Relaxed structures: V4Pd4AgAu3

In V4Pd4AgAu3, every V atom was replaced by Ti, Mo or Ta. Each began in the structure of V4Pd4AgAu3, and the atoms and the lattice relaxed within its symmetry.

Ta4Pd4AgAu3 (C2), held on the lattice of V4Pd4AgAu3, relaxed in PBEsol:
{"group": "C2", "cell": {"a": 9.125, "b": 8.241, "c": 4.747, "beta": 100.37}, "sites": [["Ag", "2a", 0, 0.7071, 0], ["Au", "2b", 0, 0.2086, 0.5], ["Au", "4c", 0.2484, 0.542, 0.2479], ["Pd", "2a", 0, 0.0386, 0], ["Pd", "2b", 0, 0.5418, 0.5], ["Pd", "4c", 0.2486, 0.7098, 0.7498], ["Ta", "2a", 0, 0.3705, 0], ["Ta", "2b", 0, 0.8731, 0.5], ["Ta", "4c", 0.2491, 0.3784, 0.7494]]}
